Relaxed structures: TiCoNiCu

In TiCoNiCu, one Ni atom in 8 was replaced by Rh or Pt. All runs used one cell of 32 atoms, in which the atoms and the lattice relaxed.

TiCoNiCu (F-43m), relaxed in r2SCAN:
{"group": "F-43m", "cell": {"a": 5.718}, "sites": [["Co", "4d", 0.25, 0.25, 0.75], ["Cu", "4b", 0, 0, 0.5], ["Ni", "4c", 0.25, 0.25, 0.25], ["Ti", "4a", 0, 0, 0]]}

TiCoNiCu (F-43m), relaxed in PBEsol:
{"group": "F-43m", "cell": {"a": 5.695}, "sites": [["Co", "4d", 0.25, 0.25, 0.75], ["Cu", "4b", 0, 0, 0.5], ["Ni", "4c", 0.25, 0.25, 0.25], ["Ti", "4a", 0, 0, 0]]}

TiCoNiCu (F-43m), relaxed in r2SCAN+rVV10:
{"group": "F-43m", "cell": {"a": 5.699}, "sites": [["Co", "4d", 0.25, 0.25, 0.75], ["Cu", "4b", 0, 0, 0.5], ["Ni", "4c", 0.25, 0.25, 0.25], ["Ti", "4a", 0, 0, 0]]}

TiCoNiCu (F-43m), relaxed in HSE06:
{"group": "F-43m", "cell": {"a": 5.72}, "sites": [["Co", "4d", 0.25, 0.25, 0.75], ["Cu", "4b", 0, 0, 0.5], ["Ni", "4c", 0.25, 0.25, 0.25], ["Ti", "4a", 0, 0, 0]]}

TiCoNiCu (F-43m), relaxed in HSEsol:
{"group": "F-43m", "cell": {"a": 5.661}, "sites": [["Co", "4d", 0.25, 0.25, 0.75], ["Cu", "4b", 0, 0, 0.5], ["Ni", "4c", 0.25, 0.25, 0.25], ["Ti", "4a", 0, 0, 0]]}

Rh substituting for Ni in TiCoNiCu (F-43m), 1 in 8, relaxed in r2SCAN:
{"group": "F-43m", "cell": {"a": 11.474}, "sites": [["Co", "4c", 0.25, 0.25, 0.25], ["Co", "4d", 0.25, 0.25, 0.75], ["Co", "24f", 0, 0, 0.2501], ["Cu", "16e", 0.1248, 0.1248, 0.3752], ["Cu", "16e", 0.1279, 0.1279, 0.8721], ["Ni", "4b", 0, 0, 0.5], ["Ni", "24g", 0.0003, 0.25, 0.25], ["Rh", "4a", 0, 0, 0], ["Ti", "16e", 0.1246, 0.1246, 0.6246], ["Ti", "16e", 0.1263, 0.1263, 0.1263]]}

Rh substituting for Ni in TiCoNiCu (F-43m), 1 in 8, relaxed in PBEsol:
{"group": "F-43m", "cell": {"a": 11.428}, "sites": [["Co", "4c", 0.25, 0.25, 0.25], ["Co", "4d", 0.25, 0.25, 0.75], ["Co", "24f", 0, 0, 0.2498], ["Cu", "16e", 0.1247, 0.1247, 0.3753], ["Cu", "16e", 0.1278, 0.1278, 0.8722], ["Ni", "4b", 0, 0, 0.5], ["Ni", "24g", 0.0003, 0.25, 0.25], ["Rh", "4a", 0, 0, 0], ["Ti", "16e", 0.1246, 0.1246, 0.6246], ["Ti", "16e", 0.1263, 0.1263, 0.1263]]}

Rh substituting for Ni in TiCoNiCu (F-43m), 1 in 8, relaxed in r2SCAN+rVV10:
{"group": "F-43m", "cell": {"a": 11.438}, "sites": [["Co", "4c", 0.25, 0.25, 0.25], ["Co", "4d", 0.25, 0.25, 0.75], ["Co", "24f", 0, 0, 0.2501], ["Cu", "16e", 0.1248, 0.1248, 0.3752], ["Cu", "16e", 0.1279, 0.1279, 0.8721], ["Ni", "4b", 0, 0, 0.5], ["Ni", "24g", 0.0003, 0.25, 0.25], ["Rh", "4a", 0, 0, 0], ["Ti", "16e", 0.1246, 0.1246, 0.6246], ["Ti", "16e", 0.1263, 0.1263, 0.1263]]}

Rh substituting for Ni in TiCoNiCu (F-43m), 1 in 8, relaxed in HSE06:
{"group": "F-43m", "cell": {"a": 11.477}, "sites": [["Co", "4c", 0.25, 0.25, 0.25], ["Co", "4d", 0.25, 0.25, 0.75], ["Co", "24f", 0, 0, 0.2502], ["Cu", "16e", 0.1248, 0.1248, 0.3752], ["Cu", "16e", 0.1278, 0.1278, 0.8722], ["Ni", "4b", 0, 0, 0.5], ["Ni", "24g", 0.0005, 0.25, 0.25], ["Rh", "4a", 0, 0, 0], ["Ti", "16e", 0.1246, 0.1246, 0.6246], ["Ti", "16e", 0.1259, 0.1259, 0.1259]]}

Rh substituting for Ni in TiCoNiCu (F-43m), 1 in 8, relaxed in HSEsol:
{"group": "F-43m", "cell": {"a": 11.361}, "sites": [["Co", "4c", 0.25, 0.25, 0.25], ["Co", "4d", 0.25, 0.25, 0.75], ["Co", "24f", 0, 0, 0.2501], ["Cu", "16e", 0.1247, 0.1247, 0.3753], ["Cu", "16e", 0.1279, 0.1279, 0.8721], ["Ni", "4b", 0, 0, 0.5], ["Ni", "24g", 0.0004, 0.25, 0.25], ["Rh", "4a", 0, 0, 0], ["Ti", "16e", 0.1246, 0.1246, 0.6246], ["Ti", "16e", 0.1261, 0.1261, 0.1261]]}

Pt substituting for Ni in TiCoNiCu (F-43m), 1 in 8, relaxed in r2SCAN:
{"group": "F-43m", "cell": {"a": 11.493}, "sites": [["Co", "4c", 0.25, 0.25, 0.25], ["Co", "4d", 0.25, 0.25, 0.75], ["Co", "24f", 0, 0, 0.2496], ["Cu", "16e", 0.1246, 0.1246, 0.3754], ["Cu", "16e", 0.1285, 0.1285, 0.8715], ["Ni", "4b", 0, 0, 0.5], ["Ni", "24g", 0.0003, 0.25, 0.25], ["Pt", "4a", 0, 0, 0], ["Ti", "16e", 0.1246, 0.1246, 0.6246], ["Ti", "16e", 0.1283, 0.1283, 0.1283]]}

Pt substituting for Ni in TiCoNiCu (F-43m), 1 in 8, relaxed in PBEsol:
{"group": "F-43m", "cell": {"a": 11.446}, "sites": [["Co", "4c", 0.25, 0.25, 0.25], ["Co", "4d", 0.25, 0.25, 0.75], ["Co", "24f", 0, 0, 0.2494], ["Cu", "16e", 0.1246, 0.1246, 0.3754], ["Cu", "16e", 0.1284, 0.1284, 0.8716], ["Ni", "4b", 0, 0, 0.5], ["Ni", "24g", 0.0003, 0.25, 0.25], ["Pt", "4a", 0, 0, 0], ["Ti", "16e", 0.1245, 0.1245, 0.6245], ["Ti", "16e", 0.1284, 0.1284, 0.1284]]}

Pt substituting for Ni in TiCoNiCu (F-43m), 1 in 8, relaxed in r2SCAN+rVV10:
{"group": "F-43m", "cell": {"a": 11.456}, "sites": [["Co", "4c", 0.25, 0.25, 0.25], ["Co", "4d", 0.25, 0.25, 0.75], ["Co", "24f", 0, 0, 0.2496], ["Cu", "16e", 0.1246, 0.1246, 0.3754], ["Cu", "16e", 0.1285, 0.1285, 0.8715], ["Ni", "4b", 0, 0, 0.5], ["Ni", "24g", 0.0003, 0.25, 0.25], ["Pt", "4a", 0, 0, 0], ["Ti", "16e", 0.1245, 0.1245, 0.6245], ["Ti", "16e", 0.1283, 0.1283, 0.1283]]}

Pt substituting for Ni in TiCoNiCu (F-43m), 1 in 8, relaxed in HSE06:
{"group": "F-43m", "cell": {"a": 11.496}, "sites": [["Co", "4c", 0.25, 0.25, 0.25], ["Co", "4d", 0.25, 0.25, 0.75], ["Co", "24f", 0, 0, 0.2496], ["Cu", "16e", 0.1245, 0.1245, 0.3755], ["Cu", "16e", 0.1284, 0.1284, 0.8716], ["Ni", "4b", 0, 0, 0.5], ["Ni", "24g", 0.0005, 0.25, 0.25], ["Pt", "4a", 0, 0, 0], ["Ti", "16e", 0.1245, 0.1245, 0.6246], ["Ti", "16e", 0.1282, 0.1282, 0.1282]]}

Pt substituting for Ni in TiCoNiCu (F-43m), 1 in 8, relaxed in HSEsol:
{"group": "F-43m", "cell": {"a": 11.38}, "sites": [["Co", "4c", 0.25, 0.25, 0.25], ["Co", "4d", 0.25, 0.25, 0.75], ["Co", "24f", 0, 0, 0.2495], ["Cu", "16e", 0.1245, 0.1245, 0.3755], ["Cu", "16e", 0.1284, 0.1284, 0.8716], ["Ni", "4b", 0, 0, 0.5], ["Ni", "24g", 0.0004, 0.25, 0.25], ["Pt", "4a", 0, 0, 0], ["Ti", "16e", 0.1245, 0.1245, 0.6245], ["Ti", "16e", 0.1283, 0.1283, 0.1283]]}
